Hexagonal EuScCu12As7 from first principles

The starting structure is that of Sc2Ru12P7 (P-6), with the Sc on one of its sites replaced by Eu, Ru replaced by Cu, and P replaced by As.

VASP relaxed the atoms and the lattice in PBE+U, with PBE PAW potentials (Sc_sv, Cu, As, Eu), a 520 eV cutoff, Gaussian smearing of 0.1 eV, U = 6 eV on Eu f and 3×3×7 k-points along the computed cell's own vectors. The spins are collinear and spin–orbit coupling is left out, so no moment has an orbital part. An atom's moment is the part within a sphere round it, so the atoms' moments needn't add up to the cell's.

Computing times, on virtual CPUs of a shared server
Method | k-points | Work | Runs | Total CPU time
PBE+U (VASP) | 3×3×7 | 1 cell of 21 atoms, relaxed | 4 | 5.1 h
A total includes any relaxation, mostly from another method's geometry, and further runs for band edges, spin states, other properties or references, whose cells and meshes can differ.

The PBE+U formation energy is against the pure elements, each relaxed by the same method, and has no fitted corrections. In a test on known compounds, such values lay typically 0.05 eV per atom from measured enthalpies, and over 0.18 in one case of ten. It doesn't show whether the crystal is stable against other compounds.

Property | Method and value
Net spin moment of the 21-atom cell | PBE+U gives 6.94 μB
Formation energy | PBE+U gives −0.200 eV/atom
Volume | PBE+U gives 15.91 Å³ per atom

In PBE+U the state given has parallel spins, and no gap or one of under 0.1 eV. Its spins started with sizes of 7 μB on Eu. The crystal was relaxed from a start with parallel spins. No other order was tried, so the true one is left open. The relaxation kept the symmetry of the atoms and their starting spins. Any distortions of under 0.02 Å were then averaged out.

The crystal is hexagonal (P-6). Its 21-atom cell in POSCAR format:
EuScCu12As7
1.0
9.8681 0 0
-4.9341 8.546 0
0 0 3.9624
Sc Cu As Eu
1 12 7 1
Direct
0 0 0
0.9031 0.633 0
0.7299 0.0969 0
0.2666 0.7904 0
0.5238 0.7334 0
0.2096 0.4762 0
0.0538 0.5665 0.5
0.4335 0.4873 0.5
0.5127 0.9462 0.5
0.7355 0.7132 0.5
0.2868 0.0223 0.5
0.9777 0.2645 0.5
0.367 0.2701 0
0.9274 0.3857 0
0.3333 0.6667 0.5
0.6143 0.5417 0
0.4583 0.0726 0
0.2022 0.2251 0.5
0.7749 0.9771 0.5
0.0229 0.7978 0.5
0.6667 0.3333 0.5

Spin moments in μB, in the same order of atoms:
PBE+U: 0.00 0.00 0.00 0.00 0.00 0.00 0.00 0.00 0.00 0.00 0.00 0.00 0.00 −0.01 0.00 −0.01 −0.01 0.00 0.00 0.00 6.70